Crystal record: TiMoNiAl5 (P2)

This crystal was derived from TiTaNiAl5 (P2; itself made from TaAl3 by substitution) by replacing Ta by Mo.

How was it computed?
We optimised the atoms and lattice with plane-wave r2SCAN in VASP, keeping the symmetry. We then ran the hybrid HSE06 (VASP) on the result. For comparison we relaxed it with the machine-learned potential PET-OMat-S.

Computing times, on virtual CPUs of a shared AMD EPYC server
Method | k-points | One run
r2SCAN (VASP) | 9×7×9 | not given
r2SCAN (GPAW) | 9×7×9 | 6.8 min on 8 CPUs
MS-PBEl (VASP) | 9×7×9 | not given
HSE06 (VASP) | 8×6×8 | not given
PET-OMat-S | n/a | under 1 s on 1 CPU
One run is the wall time to compute the 8-atom cell from scratch, at fixed geometry with those k-points, plus any analysis of its bands, orbitals and charges, which differs between methods. HSE06 (VASP) takes its exact exchange from every second k-point along each axis.

The properties listed below are for a state with no moment on Ni. HSE06 tends to make a metal's bands too wide and its moments too large, so a GGA is often nearer to measurement. The density of states is a broadened average over interpolated bands, and can be 20% or more from the value at the Fermi level itself.

Where are the atoms?
data_TiMoNiAl5
_symmetry_space_group_name_H-M 'P2'
_symmetry_Int_Tables_number 3
_cell_length_a 4.858
_cell_length_b 5.298
_cell_length_c 5
_cell_angle_alpha 90
_cell_angle_beta 115.37
_cell_angle_gamma 90
loop_
_atom_site_label
_atom_site_fract_x
_atom_site_fract_y
_atom_site_fract_z
Al1 0.5 0.9821 0.5
Al2 0.5 0.2671 0
Al3 0 0.2449 0.5
Al4 0 0.5104 0
Al5 0 0.7422 0.5
Ti1 0 0.0017 0
Ni1 0.5 0.7653 0
Mo1 0.5 0.4864 0.5

What does the calculation predict?
Property | r2SCAN | HSE06 | PET-OMat-S
Formation energy (eV/atom) | −0.357 | n/a | −0.335
Volume per atom (Å³) | 14.53 | n/a | 14.77
Bulk modulus (GPa) | n/a | n/a | 129
Density of states at E_F (states/eV per atom) | 0.59 | 0.38 | n/a

It has no band gap in r2SCAN, and the states at the Fermi level are mainly Ti d, Mo d and Ni d. It has none in HSE06 either.

What is known of its stability?
At 0 K, PET-OMat-S finds no imaginary vibration in a supercell of 64 atoms.